Relaxed structures: In7AlP8

One point defect at a time was put into In7AlP8: P-on-In antisite (site 1 of 3); P interstitial; O interstitial. The perfect cell has 32 atoms. Its lattice was held, and the atoms relaxed.

In7AlP8 (Fmm2), relaxed in PBEsol:
{"group": "Fmm2", "cell": {"a": 8.237, "b": 16.476, "c": 11.64}, "sites": [["Al", "4a", 0, 0, 0.5007], ["In", "4a", 0, 0, 0.9997], ["In", "8c", 0, 0.246, 0.4999], ["In", "16e", 0.2499, 0.1228, 0.25], ["P", "8b", 0.25, 0.25, 0.3728], ["P", "8c", 0, 0.1167, 0.621], ["P", "8c", 0, 0.1268, 0.1235], ["P", "8d", 0.2376, 0, 0.3825]]}

In7AlP8 (Fmm2), relaxed in r2SCAN+rVV10:
{"group": "Fmm2", "cell": {"a": 8.245, "b": 16.497, "c": 11.652}, "sites": [["Al", "4a", 0, 0, 0.5008], ["In", "4a", 0, 0, 0.9996], ["In", "8c", 0, 0.2459, 0.4999], ["In", "16e", 0.2499, 0.1227, 0.25], ["P", "8b", 0.25, 0.25, 0.3727], ["P", "8c", 0, 0.1165, 0.6209], ["P", "8c", 0, 0.1269, 0.1235], ["P", "8d", 0.2371, 0, 0.3827]]}

A neutral P-on-In antisite (site 1 of 3) in In7AlP8 (Fmm2), 32-atom cell, spin-polarized, relaxed in r2SCAN:
{"group": "Amm2", "cell": {"a": 8.273, "b": 16.552, "c": 11.691}, "sites": [["Al", "2a", 0, 0, 0.5022], ["Al", "2b", 0.5, 0, 0.0011], ["In", "2b", 0.5, 0, 0.5016], ["In", "4d", 0, 0.2482, 0.4995], ["In", "4e", 0.5, 0.2479, 0.9989], ["In", "8f", 0.2489, 0.1208, 0.2477], ["In", "8f", 0.2498, 0.1214, 0.7532], ["P", "2a", 0, 0, 0.9983], ["P", "4c", 0.2372, 0, 0.3837], ["P", "4c", 0.2636, 0, 0.8888], ["P", "4d", 0, 0.1167, 0.1156], ["P", "4d", 0, 0.1177, 0.6222], ["P", "4e", 0.5, 0.1174, 0.1195], ["P", "4e", 0.5, 0.1263, 0.6259], ["P", "8f", 0.2488, 0.2489, 0.3712]]}

A neutral P-on-In antisite (site 1 of 3) in In7AlP8 (Fmm2), 32-atom cell, spin-polarized, relaxed in PBEsol:
{"group": "Amm2", "cell": {"a": 8.237, "b": 16.476, "c": 11.64}, "sites": [["Al", "2a", 0, 0, 0.5022], ["Al", "2b", 0.5, 0, 0.0019], ["In", "2b", 0.5, 0, 0.5017], ["In", "4d", 0, 0.2481, 0.4996], ["In", "4e", 0.5, 0.2488, 0.9988], ["In", "8f", 0.2485, 0.1205, 0.2465], ["In", "8f", 0.249, 0.1215, 0.7541], ["P", "2a", 0, 0, 0.997], ["P", "4c", 0.2377, 0, 0.3832], ["P", "4c", 0.2596, 0, 0.8912], ["P", "4d", 0, 0.1158, 0.1134], ["P", "4d", 0, 0.1178, 0.6228], ["P", "4e", 0.5, 0.1181, 0.1191], ["P", "4e", 0.5, 0.1256, 0.6274], ["P", "8f", 0.2485, 0.2482, 0.3709]]}

A neutral P-on-In antisite (site 1 of 3) in In7AlP8 (Fmm2), 32-atom cell, spin-polarized, relaxed in r2SCAN+rVV10:
{"group": "Amm2", "cell": {"a": 8.245, "b": 16.497, "c": 11.652}, "sites": [["Al", "2a", 0, 0, 0.5022], ["Al", "2b", 0.5, 0, 0.0013], ["In", "2b", 0.5, 0, 0.5015], ["In", "4d", 0, 0.2482, 0.4998], ["In", "4e", 0.5, 0.248, 0.9988], ["In", "8f", 0.2487, 0.1208, 0.2475], ["In", "8f", 0.2497, 0.1214, 0.7535], ["P", "2a", 0, 0, 0.9976], ["P", "4c", 0.2372, 0, 0.3836], ["P", "4c", 0.2634, 0, 0.8892], ["P", "4d", 0, 0.1164, 0.1151], ["P", "4d", 0, 0.1177, 0.6223], ["P", "4e", 0.5, 0.1175, 0.1195], ["P", "4e", 0.5, 0.1263, 0.6261], ["P", "8f", 0.2486, 0.2487, 0.3712]]}

A neutral P interstitial in In7AlP8 (Fmm2), 32-atom cell, relaxed in r2SCAN:
33
Lattice="-8.273 0 0 0 -8.2759 -5.8456 0 -8.2759 5.8456" pbc="T T T"
In -8.243 -8.29 -5.804
P -6.063 -8.351 -4.445
P -2.161 -8.262 -4.449
In -6.335 -10.488 -3.059
In -1.879 -6.141 -3.08
In -2.187 -10.235 -2.799
In -6.118 -6.426 -2.765
P -3.926 -5.715 -1.669
P -8.118 -14.469 -1.415
P -4.384 -10.504 -1.4
P -0.041 -10.226 -1.445
P -8.261 -6.37 -1.388
P -0.041 -2.124 -1.39
P -5.488 -8.771 -0.546
Al -4.113 -16.501 0.021
In -8.156 -12.326 -0.029
Al -8.235 -8.326 -0.031
In -3.491 -7.484 -0.015
In -0.075 -4.239 0.02
In -4.085 -3.873 0.048
In -4.176 -12.547 0.102
P -1.99 -12.321 1.374
P -6.207 -4.291 1.378
P -6.42 -8.513 1.452
P -1.748 -8.196 1.524
P -6.216 -12.567 1.588
P -2.084 -4.078 1.589
In -2.077 -10.318 2.929
In -6.077 -6.345 2.883
In -6.228 -10.503 3.032
In -1.952 -6.152 3.056
P -4.13 -10.094 4.429
P -4.071 -6.332 4.462

A neutral P interstitial in In7AlP8 (Fmm2), 32-atom cell, relaxed in PBEsol:
33
Lattice="-8.2367 0 0 0 -8.2378 -5.8201 0 -8.2378 5.8201" pbc="T T T"
In -8.202 -8.25 -5.78
P -6.039 -8.32 -4.421
P -2.143 -8.232 -4.43
In -6.288 -10.458 -3.056
In -1.869 -6.115 -3.081
In -2.166 -10.179 -2.767
In -6.096 -6.424 -2.727
P -3.909 -5.671 -1.68
P -8.072 -14.404 -1.414
P -4.359 -10.433 -1.382
P -0.011 -10.174 -1.44
P -0.005 -6.334 -1.378
P -0.043 -2.11 -1.387
P -5.499 -8.705 -0.568
Al -4.094 -16.418 0.024
In -8.105 -12.268 -0.034
Al -8.215 -8.283 -0.021
In -3.476 -7.444 -0.029
In -0.088 -4.212 0.021
In -4.164 -12.481 0.106
In -4.065 -3.851 0.05
P -1.974 -12.263 1.355
P -6.182 -4.288 1.359
P -6.388 -8.478 1.451
P -1.755 -8.162 1.533
P -6.19 -12.538 1.593
P -2.079 -4.05 1.593
In -2.075 -10.283 2.919
In -6.039 -6.324 2.865
In -6.203 -10.473 3.016
In -1.942 -6.12 3.045
P -4.118 -10.046 4.406
P -4.051 -6.29 4.442

A neutral P interstitial in In7AlP8 (Fmm2), 32-atom cell, relaxed in r2SCAN+rVV10:
33
Lattice="-8.2455 0 0 0 -8.2486 -5.826 0 -8.2486 5.826" pbc="T T T"
In -8.214 -8.262 -5.783
P -6.043 -8.329 -4.428
P -2.154 -8.237 -4.435
In -6.315 -10.466 -3.055
In -1.869 -6.119 -3.078
In -2.184 -10.198 -2.783
In -6.097 -6.422 -2.74
P -3.911 -5.68 -1.673
P -8.078 -14.423 -1.412
P -4.372 -10.466 -1.394
P -0.039 -10.189 -1.443
P -8.241 -6.35 -1.381
P -0.044 -2.116 -1.385
P -5.472 -8.731 -0.555
Al -4.101 -16.441 0.022
In -8.119 -12.282 -0.035
Al -8.214 -8.299 -0.026
In -3.478 -7.44 -0.012
In -0.085 -4.224 0.018
In -4.165 -12.502 0.108
In -4.072 -3.851 0.05
P -1.977 -12.278 1.36
P -6.395 -8.491 1.446
P -6.189 -4.289 1.364
P -1.747 -8.171 1.526
P -6.199 -12.541 1.59
P -2.08 -4.063 1.59
In -2.076 -10.29 2.919
In -6.044 -6.333 2.867
In -6.21 -10.479 3.022
In -1.939 -6.132 3.052
P -4.121 -10.054 4.412
P -4.054 -6.304 4.449

A neutral O interstitial in In7AlP8 (Fmm2), 32-atom cell, relaxed in r2SCAN:
33
Lattice="-8.273 0 0 0 -8.2759 -5.8456 0 -8.2759 5.8456" pbc="T T T"
In -0.029 -8.291 -5.831
P -6.13 -8.291 -4.479
P -2.21 -8.291 -4.474
In -2.202 -10.368 -2.99
In -2.202 -6.214 -2.99
In -6.29 -10.307 -2.927
In -6.29 -6.275 -2.927
P -0.148 -10.282 -1.519
P -0.148 -6.3 -1.519
P -8.262 -14.454 -1.406
P -4.219 -10.354 -1.444
P -4.219 -6.229 -1.444
P -8.262 -2.128 -1.406
P -4.091 -14.61 -1.344
P -4.091 -1.972 -1.344
Al -0.174 -8.291 -0.26
In -4.18 -12.44 0.01
In -0.043 -12.334 0.013
In -3.895 -8.291 0.035
In -0.043 -4.248 0.013
In -4.18 -4.143 0.01
Al -4.154 -0.015 0.01
O -6.866 -8.291 0.393
P -1.805 -8.291 1.437
P -6.244 -12.421 1.5
P -2.12 -12.378 1.472
P -6.244 -4.161 1.5
P -2.12 -4.204 1.472
P -5.858 -8.291 1.624
In -6.155 -10.387 3.025
In -2.045 -10.334 2.96
In -6.155 -6.195 3.025
In -2.045 -6.249 2.96

A neutral O interstitial in In7AlP8 (Fmm2), 32-atom cell, relaxed in PBEsol:
33
Lattice="-8.2367 0 0 0 -8.2378 -5.8201 0 -8.2378 5.8201" pbc="T T T"
Al -4.14 -8.253 -5.808
In -0.031 -8.253 -5.804
P -6.11 -8.253 -4.455
P -2.198 -8.253 -4.451
In -2.2 -10.323 -2.979
In -2.2 -6.183 -2.979
In -6.266 -10.258 -2.91
In -6.266 -6.248 -2.91
P -0.154 -10.245 -1.515
P -0.154 -6.261 -1.515
P -8.226 -14.388 -1.397
P -4.202 -10.301 -1.435
P -4.202 -6.205 -1.435
P -8.226 -2.118 -1.397
P -4.077 -14.539 -1.34
P -4.077 -1.967 -1.34
Al -0.175 -8.253 -0.264
In -4.166 -12.38 0.009
In -0.043 -12.28 0.016
In -3.851 -8.253 0.039
In -0.043 -4.226 0.016
In -4.166 -4.126 0.009
O -6.805 -8.253 0.352
P -6.217 -12.367 1.496
P -2.114 -12.32 1.463
P -1.781 -8.253 1.451
P -2.114 -4.186 1.463
P -6.217 -4.139 1.496
P -5.818 -8.253 1.609
In -6.131 -10.337 3.008
In -2.039 -10.292 2.954
In -6.131 -6.169 3.008
In -2.039 -6.214 2.954

A neutral O interstitial in In7AlP8 (Fmm2), 32-atom cell, relaxed in r2SCAN+rVV10:
33
Lattice="-8.2455 0 0 0 -8.2486 -5.826 0 -8.2486 5.826" pbc="T T T"
In -0.032 -8.264 -5.808
P -6.112 -8.264 -4.462
P -2.206 -8.264 -4.457
In -2.203 -10.335 -2.98
In -2.203 -6.192 -2.98
In -6.273 -10.271 -2.913
In -6.273 -6.257 -2.913
P -0.153 -10.252 -1.515
P -0.153 -6.276 -1.515
P -8.237 -14.405 -1.397
P -4.208 -10.315 -1.434
P -4.208 -6.213 -1.434
P -8.237 -2.122 -1.397
P -4.083 -14.564 -1.342
P -4.083 -1.964 -1.342
Al -0.159 -8.264 -0.264
In -4.17 -12.399 0.007
In -0.044 -12.292 0.017
In -3.858 -8.264 0.044
In -0.044 -4.235 0.017
In -4.17 -4.128 0.007
Al -4.144 -0.015 0.011
O -6.805 -8.264 0.351
P -1.771 -8.264 1.443
P -6.224 -12.383 1.497
P -2.117 -12.335 1.467
P -2.117 -4.192 1.467
P -6.224 -4.145 1.497
P -5.831 -8.264 1.612
In -6.142 -10.351 3.01
In -2.041 -10.301 2.955
In -6.142 -6.176 3.01
In -2.041 -6.226 2.955
